Relaxed structures: Mg8LaAg4

One point defect at a time was put into Mg8LaAg4: Mg vacancy (14-fold site); La vacancy. The perfect cell has 52 atoms. Its lattice was held, and the atoms relaxed.

Mg8LaAg4 (I4/mmm), relaxed in PBEsol:
{"group": "I4/mmm", "cell": {"a": 9.825, "c": 5.572}, "sites": [["Ag", "8f", 0.25, 0.25, 0.25], ["La", "2a", 0, 0, 0], ["Mg", "8i", 0, 0.3441, 0], ["Mg", "8j", 0, 0.2161, 0.5]]}

A neutral Mg vacancy (14-fold site) in Mg8LaAg4 (I4/mmm), 52-atom cell, relaxed in r2SCAN:
{"group": "Fmm2", "cell": {"a": 11.213, "b": 19.812, "c": 19.812}, "sites": [["Ag", "16e", 0.1246, 0.124, 0.6266], ["Ag", "16e", 0.1248, 0.1255, 0.1242], ["Ag", "16e", 0.1251, 0.1238, 0.375], ["Ag", "16e", 0.1259, 0.1282, 0.8762], ["La", "4a", 0, 0, 0.4995], ["La", "4a", 0, 0, 0.9943], ["La", "8b", 0.25, 0.25, 0.2502], ["Mg", "4a", 0, 0, 0.171], ["Mg", "4a", 0, 0, 0.3253], ["Mg", "4a", 0, 0, 0.6776], ["Mg", "8b", 0.25, 0.25, 0.0775], ["Mg", "8b", 0.25, 0.25, 0.4241], ["Mg", "8c", 0, 0.1404, 0.753], ["Mg", "8c", 0, 0.1419, 0.2496], ["Mg", "8c", 0, 0.1725, 0.5006], ["Mg", "8c", 0, 0.1732, 0.9999], ["Mg", "8c", 0, 0.2483, 0.3591], ["Mg", "8c", 0, 0.2493, 0.6419], ["Mg", "8d", 0.2433, 0, 0.8859], ["Mg", "8d", 0.2496, 0, 0.1091], ["Mg", "16e", 0.2461, 0.0775, 0.2488], ["Mg", "16e", 0.25, 0.1072, 0]]}

A neutral Mg vacancy (14-fold site) in Mg8LaAg4 (I4/mmm), 52-atom cell, relaxed in PBEsol:
{"group": "Fmm2", "cell": {"a": 11.144, "b": 19.649, "c": 19.649}, "sites": [["Ag", "16e", 0.1247, 0.124, 0.3735], ["Ag", "16e", 0.1248, 0.1256, 0.8758], ["Ag", "16e", 0.1251, 0.1238, 0.6249], ["Ag", "16e", 0.1256, 0.1282, 0.1236], ["La", "4a", 0, 0, 0.0057], ["La", "4a", 0, 0, 0.5007], ["La", "8b", 0.25, 0.25, 0.2498], ["Mg", "4a", 0, 0, 0.3238], ["Mg", "4a", 0, 0, 0.6736], ["Mg", "4a", 0, 0, 0.8299], ["Mg", "8b", 0.25, 0.25, 0.0769], ["Mg", "8b", 0.25, 0.25, 0.4217], ["Mg", "8c", 0, 0.1402, 0.2469], ["Mg", "8c", 0, 0.1422, 0.7503], ["Mg", "8c", 0, 0.1716, 0.4993], ["Mg", "8c", 0, 0.1725, 0.9999], ["Mg", "8c", 0, 0.2484, 0.6416], ["Mg", "8c", 0, 0.2491, 0.3572], ["Mg", "8d", 0.241, 0, 0.1141], ["Mg", "8d", 0.2495, 0, 0.8914], ["Mg", "16e", 0.2467, 0.0784, 0.7511], ["Mg", "16e", 0.2499, 0.1065, 0.5001]]}

A neutral La vacancy in Mg8LaAg4 (I4/mmm), 52-atom cell, relaxed in r2SCAN:
{"group": "I4/mmm", "cell": {"a": 14.009, "c": 11.213}, "sites": [["Ag", "16n", 0, 0.2486, 0.3756], ["Ag", "16n", 0, 0.2546, 0.1268], ["La", "2b", 0, 0, 0.5], ["La", "4d", 0, 0.5, 0.25], ["Mg", "8h", 0.1633, 0.1633, 0], ["Mg", "8h", 0.1758, 0.1758, 0.5], ["Mg", "16k", 0.1733, 0.3267, 0.25], ["Mg", "16l", 0.1082, 0.3908, 0.5], ["Mg", "16m", 0.108, 0.108, 0.251]]}

A neutral La vacancy in Mg8LaAg4 (I4/mmm), 52-atom cell, relaxed in PBEsol:
{"group": "I4/mmm", "cell": {"a": 13.894, "c": 11.144}, "sites": [["Ag", "16n", 0, 0.2489, 0.3757], ["Ag", "16n", 0, 0.2548, 0.127], ["La", "2b", 0, 0, 0.5], ["La", "4d", 0, 0.5, 0.25], ["Mg", "8h", 0.1609, 0.1609, 0], ["Mg", "8h", 0.1751, 0.1751, 0.5], ["Mg", "16k", 0.1724, 0.3276, 0.25], ["Mg", "16l", 0.1077, 0.3914, 0.5], ["Mg", "16m", 0.1077, 0.1077, 0.2517]]}
